BaEu2WO6 (R-3)

The starting structure is that of Ba2SrWO6 (R-3), with Ba replaced by Eu, and Sr replaced by Ba.

Method
VASP relaxed the atoms and the lattice in PBE+U, with PBE PAW potentials (O, Ba_sv_GW, Eu, W_sv), a 520 eV cutoff, Gaussian smearing of 0.05 eV, U = 6.2 eV on W d, U = 6 eV on Eu f and 5×5×5 k-points along the computed cell's own vectors. The spins are collinear and spin–orbit coupling is left out, so no moment has an orbital part. An atom's moment is the part within a sphere round it, so the atoms' moments needn't add up to the cell's. In a test, a search of spin orders like the one below ended with antiparallel spins for three in four known antiferromagnets, and with parallel ones for seven in eight ferromagnets.

Computing times, on virtual CPUs of a shared Intel Xeon server
Method | k-points | Work | Runs | Total CPU time
PBE+U (VASP) | 5×5×5 | 1 cell of 10 atoms, relaxed | 9 | 4.6 h
A total includes any relaxation, mostly from another method's geometry, and further runs for band edges, spin states, other properties or references, whose cells and meshes can differ.

The PBE+U formation energy is against the pure elements, each relaxed by the same method but with no U on W. It includes the fitted corrections of Wang et al. (2021) that the Materials Project uses: −0.687 eV for each O and −4.438 eV for each W. In a test on known compounds, such values lay typically 0.05 eV per atom from measured enthalpies, and over 0.18 in one case of ten. It doesn't show whether the crystal is stable against other compounds.

Results
Property | Method and value
Net spin moment of the 10-atom cell | PBE+U gives 14.00 μB
Formation energy | PBE+U gives −2.911 eV/atom
Volume | PBE+U gives 16.59 Å³ per atom

In PBE+U the state given has parallel spins, and a gap at the computed k-points. Its spins started with sizes of 7 μB on Eu and 0.6 μB on W. The crystal was first relaxed from a start with parallel spins, and two other patterns of signs were then tried at that geometry. The first state is the one given. The nearest other had antiparallel spins that cancel, and lay within 1 meV per atom of Eu of it, above or below. So small a difference leaves the true order open. The relaxation kept the symmetry of the atoms and their starting spins. Any distortions of under 0.02 Å were then averaged out.

Structure
The crystal is trigonal, R-3 (No. 148, hexagonal axes), with a = 6.273 Å, c = 14.607 Å. These and the sites are of the conventional cell, and the computed one has 10 atoms.

Element | Site | Position | Spin moment in PBE+U (μB)
O | 18f | 0.0723, 0.4218, 0.2462 | −0.02
Ba | 3a | 0, 0, 0 | 0.01
Eu | 6c | 0, 0, 0.2731 | 6.72
W | 3b | 0, 0, 1/2 | 0.03